Relaxed structures: MgZr2Pt9

Biaxial strain was applied to MgZr2Pt9 in the (110) plane. Positive strain is tensile. The atoms and the rest of the lattice relaxed, so that the only stress is the imposed one.

MgZr2Pt9 (P4/mmm), relaxed in r2SCAN:
{"group": "P4/mmm", "cell": {"a": 4.001, "c": 11.906}, "sites": [["Mg", "1a", 0, 0, 0], ["Pt", "1c", 0.5, 0.5, 0], ["Pt", "2e", 0, 0.5, 0.5], ["Pt", "2h", 0.5, 0.5, 0.3323], ["Pt", "4i", 0, 0.5, 0.1638], ["Zr", "2g", 0, 0, 0.3271]]}

MgZr2Pt9 (P4/mmm), relaxed in HSEsol:
{"group": "P4/mmm", "cell": {"a": 3.962, "c": 11.775}, "sites": [["Mg", "1a", 0, 0, 0], ["Pt", "1c", 0.5, 0.5, 0], ["Pt", "2e", 0, 0.5, 0.5], ["Pt", "2h", 0.5, 0.5, 0.3323], ["Pt", "4i", 0, 0.5, 0.164], ["Zr", "2g", 0, 0, 0.3272]]}

MgZr2Pt9 (P4/mmm), -1% biaxial strain in the (110) plane, relaxed in r2SCAN:
{"group": "Cmmm", "cell": {"a": 5.602, "b": 5.71, "c": 11.79}, "sites": [["Mg", "2a", 0, 0, 0], ["Pt", "2b", 0, 0.5, 0], ["Pt", "4f", 0.25, 0.25, 0.5], ["Pt", "4l", 0, 0.5, 0.3321], ["Pt", "8m", 0.25, 0.25, 0.1635], ["Zr", "4k", 0, 0, 0.3271]]}

MgZr2Pt9 (P4/mmm), -1% biaxial strain in the (110) plane, relaxed in PBEsol:
{"group": "Cmmm", "cell": {"a": 5.566, "b": 5.672, "c": 11.731}, "sites": [["Mg", "2a", 0, 0, 0], ["Pt", "2b", 0, 0.5, 0], ["Pt", "4f", 0.25, 0.25, 0.5], ["Pt", "4l", 0, 0.5, 0.3322], ["Pt", "8m", 0.25, 0.25, 0.1641], ["Zr", "4k", 0, 0, 0.3277]]}

MgZr2Pt9 (P4/mmm), -1% biaxial strain in the (110) plane, relaxed in HSEsol:
{"group": "Cmmm", "cell": {"a": 5.548, "b": 5.654, "c": 11.654}, "sites": [["Mg", "2a", 0, 0, 0], ["Pt", "2b", 0, 0.5, 0], ["Pt", "4f", 0.25, 0.25, 0.5], ["Pt", "4l", 0, 0.5, 0.332], ["Pt", "8m", 0.25, 0.25, 0.1637], ["Zr", "4k", 0, 0, 0.3271]]}

MgZr2Pt9 (P4/mmm), -1% biaxial strain in the (110) plane, relaxed in HSE06:
{"group": "Cmmm", "cell": {"a": 5.592, "b": 5.7, "c": 11.733}, "sites": [["Mg", "2a", 0, 0, 0], ["Pt", "2b", 0, 0.5, 0], ["Pt", "4f", 0.25, 0.25, 0.5], ["Pt", "4l", 0, 0.5, 0.332], ["Pt", "8m", 0.25, 0.25, 0.1637], ["Zr", "4k", 0, 0, 0.3268]]}

MgZr2Pt9 (P4/mmm), +1% biaxial strain in the (110) plane, relaxed in r2SCAN:
{"group": "Cmmm", "cell": {"a": 5.613, "b": 5.715, "c": 12.028}, "sites": [["Mg", "2a", 0, 0, 0], ["Pt", "2b", 0, 0.5, 0], ["Pt", "4f", 0.25, 0.25, 0.5], ["Pt", "4l", 0, 0.5, 0.3326], ["Pt", "8m", 0.25, 0.25, 0.1642], ["Zr", "4k", 0, 0, 0.3271]]}

MgZr2Pt9 (P4/mmm), +1% biaxial strain in the (110) plane, relaxed in PBEsol:
{"group": "Cmmm", "cell": {"a": 5.579, "b": 5.679, "c": 11.968}, "sites": [["Mg", "2a", 0, 0, 0], ["Pt", "2b", 0, 0.5, 0], ["Pt", "4f", 0.25, 0.25, 0.5], ["Pt", "4l", 0, 0.5, 0.3327], ["Pt", "8m", 0.25, 0.25, 0.1648], ["Zr", "4k", 0, 0, 0.3277]]}

MgZr2Pt9 (P4/mmm), +1% biaxial strain in the (110) plane, relaxed in HSEsol:
{"group": "Cmmm", "cell": {"a": 5.561, "b": 5.66, "c": 11.889}, "sites": [["Mg", "2a", 0, 0, 0], ["Pt", "2b", 0, 0.5, 0], ["Pt", "4f", 0.25, 0.25, 0.5], ["Pt", "4l", 0, 0.5, 0.3325], ["Pt", "8m", 0.25, 0.25, 0.1644], ["Zr", "4k", 0, 0, 0.3272]]}

MgZr2Pt9 (P4/mmm), +1% biaxial strain in the (110) plane, relaxed in HSE06:
{"group": "Cmmm", "cell": {"a": 5.605, "b": 5.705, "c": 11.97}, "sites": [["Mg", "2a", 0, 0, 0], ["Pt", "2b", 0, 0.5, 0], ["Pt", "4f", 0.25, 0.25, 0.5], ["Pt", "4l", 0, 0.5, 0.3326], ["Pt", "8m", 0.25, 0.25, 0.1645], ["Zr", "4k", 0, 0, 0.3269]]}

MgZr2Pt9 (P4/mmm), +2% biaxial strain in the (110) plane, relaxed in r2SCAN:
{"group": "Cmmm", "cell": {"a": 5.574, "b": 5.771, "c": 12.147}, "sites": [["Mg", "2a", 0, 0, 0], ["Pt", "2b", 0, 0.5, 0], ["Pt", "4f", 0.25, 0.25, 0.5], ["Pt", "4l", 0, 0.5, 0.3329], ["Pt", "8m", 0.25, 0.25, 0.1646], ["Zr", "4k", 0, 0, 0.327]]}

MgZr2Pt9 (P4/mmm), +2% biaxial strain in the (110) plane, relaxed in PBEsol:
{"group": "Cmmm", "cell": {"a": 5.542, "b": 5.735, "c": 12.087}, "sites": [["Mg", "2a", 0, 0, 0], ["Pt", "2b", 0, 0.5, 0], ["Pt", "4f", 0.25, 0.25, 0.5], ["Pt", "4l", 0, 0.5, 0.333], ["Pt", "8m", 0.25, 0.25, 0.1652], ["Zr", "4k", 0, 0, 0.3276]]}

MgZr2Pt9 (P4/mmm), +2% biaxial strain in the (110) plane, relaxed in HSEsol:
{"group": "Cmmm", "cell": {"a": 5.523, "b": 5.716, "c": 12.007}, "sites": [["Mg", "2a", 0, 0, 0], ["Pt", "2b", 0, 0.5, 0], ["Pt", "4f", 0.25, 0.25, 0.5], ["Pt", "4l", 0, 0.5, 0.3328], ["Pt", "8m", 0.25, 0.25, 0.1648], ["Zr", "4k", 0, 0, 0.3271]]}

MgZr2Pt9 (P4/mmm), +2% biaxial strain in the (110) plane, relaxed in HSE06:
{"group": "Cmmm", "cell": {"a": 5.567, "b": 5.761, "c": 12.088}, "sites": [["Mg", "2a", 0, 0, 0], ["Pt", "2b", 0, 0.5, 0], ["Pt", "4f", 0.25, 0.25, 0.5], ["Pt", "4l", 0, 0.5, 0.3329], ["Pt", "8m", 0.25, 0.25, 0.1649], ["Zr", "4k", 0, 0, 0.3269]]}

MgZr2Pt9 (P4/mmm), +2% biaxial strain in the (110) plane, other dimensions held, relaxed in r2SCAN:
{"group": "Cmmm", "cell": {"a": 5.658, "b": 5.771, "c": 12.147}, "sites": [["Mg", "2a", 0, 0, 0], ["Pt", "2b", 0, 0.5, 0], ["Pt", "4f", 0.25, 0.25, 0.5], ["Pt", "4l", 0, 0.5, 0.333], ["Pt", "8m", 0.25, 0.25, 0.165], ["Zr", "4k", 0, 0, 0.3269]]}

MgZr2Pt9 (P4/mmm), +2% biaxial strain in the (110) plane, other dimensions held, relaxed in PBEsol:
{"group": "Cmmm", "cell": {"a": 5.622, "b": 5.735, "c": 12.087}, "sites": [["Mg", "2a", 0, 0, 0], ["Pt", "2b", 0, 0.5, 0], ["Pt", "4f", 0.25, 0.25, 0.5], ["Pt", "4l", 0, 0.5, 0.3331], ["Pt", "8m", 0.25, 0.25, 0.1656], ["Zr", "4k", 0, 0, 0.3276]]}

MgZr2Pt9 (P4/mmm), +2% biaxial strain in the (110) plane, other dimensions held, relaxed in HSEsol:
{"group": "Cmmm", "cell": {"a": 5.604, "b": 5.716, "c": 12.007}, "sites": [["Mg", "2a", 0, 0, 0], ["Pt", "2b", 0, 0.5, 0], ["Pt", "4f", 0.25, 0.25, 0.5], ["Pt", "4l", 0, 0.5, 0.3329], ["Pt", "8m", 0.25, 0.25, 0.1652], ["Zr", "4k", 0, 0, 0.3271]]}

MgZr2Pt9 (P4/mmm), +2% biaxial strain in the (110) plane, other dimensions held, relaxed in HSE06:
{"group": "Cmmm", "cell": {"a": 5.648, "b": 5.761, "c": 12.088}, "sites": [["Mg", "2a", 0, 0, 0], ["Pt", "2b", 0, 0.5, 0], ["Pt", "4f", 0.25, 0.25, 0.5], ["Pt", "4l", 0, 0.5, 0.3329], ["Pt", "8m", 0.25, 0.25, 0.1653], ["Zr", "4k", 0, 0, 0.3268]]}
